Relaxed structures: WTe2

Sheets with different numbers of (001) layers were taken from layered WTe2, stacked as in the bulk. Each sheet stands free in vacuum, and its atoms and in-plane lattice relaxed.

WTe2 (Pmn21), relaxed in r2SCAN+rVV10 (our DFT code):
{"group": "Pmn2_1", "cell": {"a": 3.502, "b": 6.274, "c": 14.362}, "sites": [["Te", "2a", 0, 0.1895, 0.4062], ["Te", "2a", 0, 0.3165, 0.8628], ["Te", "2a", 0, 0.6629, 0.1088], ["Te", "2a", 0, 0.8424, 0.6523], ["W", "2a", 0, 0.0592, 0.0151], ["W", "2a", 0, 0.5857, 0.5]]}

WTe2 (Pmn21), relaxed in rev-vdW-DF2 (CP2K):
{"group": "Pmn2_1", "cell": {"a": 3.551, "b": 6.312, "c": 14.412}, "sites": [["Te", "2a", 0, 0.183, 0.4055], ["Te", "2a", 0, 0.3224, 0.8602], ["Te", "2a", 0, 0.6667, 0.1096], ["Te", "2a", 0, 0.8382, 0.6549], ["W", "2a", 0, 0.0667, 0.0154], ["W", "2a", 0, 0.5831, 0.4997]]}

A sheet of WTe2 (Pmn21), 1 layer, relaxed in r2SCAN+rVV10 (our DFT code):
6
Lattice="6.2767 0 0 0 3.4868 0 0 0 17.2407" pbc="T T F"
Te 0.937 0 6.546
Te 4.123 1.743 7.154
W 0.324 1.743 8.518
W 2.56 0 8.723
Te 5.037 0 10.088
Te 1.947 1.743 10.695

A sheet of WTe2 (Pmn21), 1 layer, relaxed in rVV10 (our DFT code):
6
Lattice="6.362 0 0 0 3.5342 0 0 0 17.2407" pbc="T T F"
Te 0.95 0 6.502
Te 4.178 1.767 7.121
W 0.334 1.767 8.515
W 2.589 0 8.726
Te 5.107 0 10.12
Te 1.973 1.767 10.739

A sheet of WTe2 (Pmn21), 1 layer, relaxed in rev-vdW-DF2 (CP2K):
6
Lattice="6.31 0 0 0 3.5309 0 0 0 17.2407" pbc="T T F"
Te 0.94 0 6.501
Te 4.137 1.765 7.132
W 0.339 1.765 8.513
W 2.56 0 8.729
Te 5.072 0 10.109
Te 1.959 1.765 10.74

A sheet of WTe2 (Pmn21), 2 layers, relaxed in r2SCAN+rVV10 (our DFT code):
12
Lattice="6.2744 0 0 0 3.4936 0 0 0 24.3963" pbc="T T F"
Te 0.963 0 6.529
Te 4.146 1.747 7.135
W 0.351 1.747 8.499
W 2.582 0 8.709
Te 5.064 0 10.059
Te 1.971 1.747 10.683
Te 5.306 1.747 13.713
Te 2.132 0 14.338
W 5.923 0 15.686
W 3.692 1.747 15.899
Te 1.212 1.747 17.262
Te 4.306 0 17.868

A sheet of WTe2 (Pmn21), 2 layers, relaxed in rVV10 (our DFT code):
12
Lattice="6.3637 0 0 0 3.5461 0 0 0 24.3963" pbc="T T F"
Te 0.979 0 6.495
Te 4.205 1.773 7.111
W 0.364 1.773 8.504
W 2.615 0 8.722
Te 5.14 0 10.092
Te 2.001 1.773 10.735
Te 5.378 1.773 13.661
Te 2.163 0 14.305
W 6 0 15.673
W 3.749 1.773 15.894
Te 1.224 1.773 17.286
Te 4.365 0 17.902

A sheet of WTe2 (Pmn21), 2 layers, relaxed in rev-vdW-DF2 (CP2K):
12
Lattice="6.3096 0 0 0 3.5401 0 0 0 24.3963" pbc="T T F"
Te 0.979 0 6.472
Te 4.174 1.77 7.101
W 0.381 1.77 8.481
W 2.596 0 8.701
Te 5.113 0 10.063
Te 2 1.77 10.714
Te 5.325 1.77 13.681
Te 2.138 0 14.334
W 5.929 0 15.694
W 3.714 1.77 15.917
Te 1.196 1.77 17.296
Te 4.312 0 17.925
